Relaxed structures: LaYPd6

In LaYPd6, one Y atom in 4 was replaced by Ca, Zr or Ta. All runs used one cell of 32 atoms, in which the atoms and the lattice relaxed.

LaYPd6 (P4/mmm), relaxed in r2SCAN (VASP):
{"group": "P4/mmm", "cell": {"a": 4.157, "c": 8.277}, "sites": [["La", "1a", 0, 0, 0], ["Pd", "1c", 0.5, 0.5, 0], ["Pd", "1d", 0.5, 0.5, 0.5], ["Pd", "4i", 0, 0.5, 0.2567], ["Y", "1b", 0, 0, 0.5]]}

LaYPd6 (P4/mmm), relaxed in PBEsol (VASP):
{"group": "P4/mmm", "cell": {"a": 4.11, "c": 8.179}, "sites": [["La", "1a", 0, 0, 0], ["Pd", "1c", 0.5, 0.5, 0], ["Pd", "1d", 0.5, 0.5, 0.5], ["Pd", "4i", 0, 0.5, 0.2559], ["Y", "1b", 0, 0, 0.5]]}

LaYPd6 (P4/mmm), relaxed in SOGGA (VASP):
{"group": "P4/mmm", "cell": {"a": 4.091, "c": 8.141}, "sites": [["La", "1a", 0, 0, 0], ["Pd", "1c", 0.5, 0.5, 0], ["Pd", "1d", 0.5, 0.5, 0.5], ["Pd", "4i", 0, 0.5, 0.2554], ["Y", "1b", 0, 0, 0.5]]}

Ca substituting for Y in LaYPd6 (P4/mmm), 1 in 4, relaxed in r2SCAN (VASP):
{"group": "I4/mmm", "cell": {"a": 8.319, "c": 16.549}, "sites": [["Ca", "2a", 0, 0, 0], ["La", "4d", 0, 0.5, 0.25], ["La", "4e", 0, 0, 0.2488], ["Pd", "8f", 0.25, 0.25, 0.25], ["Pd", "8h", 0.2487, 0.2487, 0.5], ["Pd", "16n", 0, 0.2495, 0.3781], ["Pd", "16n", 0, 0.2516, 0.1218], ["Y", "2b", 0, 0, 0.5], ["Y", "4c", 0, 0.5, 0]]}

Ca substituting for Y in LaYPd6 (P4/mmm), 1 in 4, relaxed in PBEsol (VASP):
{"group": "I4/mmm", "cell": {"a": 8.222, "c": 16.349}, "sites": [["Ca", "2a", 0, 0, 0], ["La", "4d", 0, 0.5, 0.25], ["La", "4e", 0, 0, 0.2489], ["Pd", "8f", 0.25, 0.25, 0.25], ["Pd", "8h", 0.2488, 0.2488, 0.5], ["Pd", "16n", 0, 0.2495, 0.3777], ["Pd", "16n", 0, 0.2514, 0.1222], ["Y", "2b", 0, 0, 0.5], ["Y", "4c", 0, 0.5, 0]]}

Ca substituting for Y in LaYPd6 (P4/mmm), 1 in 4, relaxed in SOGGA (VASP):
{"group": "I4/mmm", "cell": {"a": 8.184, "c": 16.274}, "sites": [["Ca", "2a", 0, 0, 0], ["La", "4d", 0, 0.5, 0.25], ["La", "4e", 0, 0, 0.2489], ["Pd", "8f", 0.25, 0.25, 0.25], ["Pd", "8h", 0.2489, 0.2489, 0.5], ["Pd", "16n", 0, 0.2495, 0.3775], ["Pd", "16n", 0, 0.2513, 0.1224], ["Y", "2b", 0, 0, 0.5], ["Y", "4c", 0, 0.5, 0]]}

Zr substituting for Y in LaYPd6 (P4/mmm), 1 in 4, relaxed in r2SCAN (VASP):
{"group": "I4/mmm", "cell": {"a": 8.286, "c": 16.513}, "sites": [["La", "4d", 0, 0.5, 0.25], ["La", "4e", 0, 0, 0.2507], ["Pd", "8f", 0.25, 0.25, 0.25], ["Pd", "8h", 0.2458, 0.2458, 0], ["Pd", "16n", 0, 0.245, 0.1196], ["Pd", "16n", 0, 0.2508, 0.3788], ["Y", "2b", 0, 0, 0.5], ["Y", "4c", 0, 0.5, 0], ["Zr", "2a", 0, 0, 0]]}

Zr substituting for Y in LaYPd6 (P4/mmm), 1 in 4, relaxed in PBEsol (VASP):
{"group": "I4/mmm", "cell": {"a": 8.194, "c": 16.326}, "sites": [["La", "4d", 0, 0.5, 0.25], ["La", "4e", 0, 0, 0.2507], ["Pd", "8f", 0.25, 0.25, 0.25], ["Pd", "8h", 0.246, 0.246, 0], ["Pd", "16n", 0, 0.2454, 0.1202], ["Pd", "16n", 0, 0.2508, 0.3785], ["Y", "2b", 0, 0, 0.5], ["Y", "4c", 0, 0.5, 0], ["Zr", "2a", 0, 0, 0]]}

Zr substituting for Y in LaYPd6 (P4/mmm), 1 in 4, relaxed in SOGGA (VASP):
{"group": "I4/mmm", "cell": {"a": 8.157, "c": 16.254}, "sites": [["La", "4d", 0, 0.5, 0.25], ["La", "4e", 0, 0, 0.2507], ["Pd", "8f", 0.25, 0.25, 0.25], ["Pd", "8h", 0.2461, 0.2461, 0], ["Pd", "16n", 0, 0.2456, 0.1205], ["Pd", "16n", 0, 0.2508, 0.3782], ["Y", "2b", 0, 0, 0.5], ["Y", "4c", 0, 0.5, 0], ["Zr", "2a", 0, 0, 0]]}

Ta substituting for Y in LaYPd6 (P4/mmm), 1 in 4, relaxed in r2SCAN (VASP):
{"group": "I4/mmm", "cell": {"a": 8.252, "c": 16.54}, "sites": [["La", "4d", 0, 0.5, 0.25], ["La", "4e", 0, 0, 0.2514], ["Pd", "8f", 0.25, 0.25, 0.25], ["Pd", "8h", 0.2423, 0.2423, 0], ["Pd", "16n", 0, 0.2415, 0.1181], ["Pd", "16n", 0, 0.2517, 0.3794], ["Ta", "2a", 0, 0, 0], ["Y", "2b", 0, 0, 0.5], ["Y", "4c", 0, 0.5, 0]]}

Ta substituting for Y in LaYPd6 (P4/mmm), 1 in 4, relaxed in PBEsol (VASP):
{"group": "I4/mmm", "cell": {"a": 8.164, "c": 16.35}, "sites": [["La", "4d", 0, 0.5, 0.25], ["La", "4e", 0, 0, 0.2515], ["Pd", "8f", 0.25, 0.25, 0.25], ["Pd", "8h", 0.2427, 0.2427, 0], ["Pd", "16n", 0, 0.2421, 0.1187], ["Pd", "16n", 0, 0.2516, 0.3791], ["Ta", "2a", 0, 0, 0], ["Y", "2b", 0, 0, 0.5], ["Y", "4c", 0, 0.5, 0]]}

Ta substituting for Y in LaYPd6 (P4/mmm), 1 in 4, relaxed in SOGGA (VASP):
{"group": "I4/mmm", "cell": {"a": 8.127, "c": 16.273}, "sites": [["La", "4d", 0, 0.5, 0.25], ["La", "4e", 0, 0, 0.2515], ["Pd", "8f", 0.25, 0.25, 0.25], ["Pd", "8h", 0.2428, 0.2428, 0], ["Pd", "16n", 0, 0.2424, 0.1191], ["Pd", "16n", 0, 0.2516, 0.3788], ["Ta", "2a", 0, 0, 0], ["Y", "2b", 0, 0, 0.5], ["Y", "4c", 0, 0.5, 0]]}
